Relaxed structures: FePt2Ni

A uniaxial stress strained FePt2Ni along [001]. Positive strain is tensile. The atoms and the rest of the lattice relaxed, so that the only stress is the imposed one.

FePt2Ni (P4/mmm), -2% uniaxial strain along [001], spin-polarized, relaxed in PBEsol (VASP):
{"group": "P4/mmm", "cell": {"a": 3.838, "c": 3.557}, "sites": [["Fe", "1a", 0, 0, 0], ["Ni", "1c", 0.5, 0.5, 0], ["Pt", "2e", 0, 0.5, 0.5]]}

FePt2Ni (P4/mmm), -1% uniaxial strain along [001], spin-polarized, relaxed in PBEsol (VASP):
{"group": "P4/mmm", "cell": {"a": 3.824, "c": 3.593}, "sites": [["Fe", "1a", 0, 0, 0], ["Ni", "1c", 0.5, 0.5, 0], ["Pt", "2e", 0, 0.5, 0.5]]}

FePt2Ni (P4/mmm), +1% uniaxial strain along [001], spin-polarized, relaxed in PBEsol (VASP):
{"group": "P4/mmm", "cell": {"a": 3.798, "c": 3.666}, "sites": [["Fe", "1a", 0, 0, 0], ["Ni", "1c", 0.5, 0.5, 0], ["Pt", "2e", 0, 0.5, 0.5]]}

FePt2Ni (P4/mmm), +2% uniaxial strain along [001], spin-polarized, relaxed in PBEsol (VASP):
{"group": "P4/mmm", "cell": {"a": 3.786, "c": 3.702}, "sites": [["Fe", "1a", 0, 0, 0], ["Ni", "1c", 0.5, 0.5, 0], ["Pt", "2e", 0, 0.5, 0.5]]}

FePt2Ni (P4/mmm), +2% uniaxial strain along [001], other dimensions held, spin-polarized, relaxed in PBEsol (VASP):
{"group": "P4/mmm", "cell": {"a": 3.81, "c": 3.702}, "sites": [["Fe", "1a", 0, 0, 0], ["Ni", "1c", 0.5, 0.5, 0], ["Pt", "2e", 0, 0.5, 0.5]]}
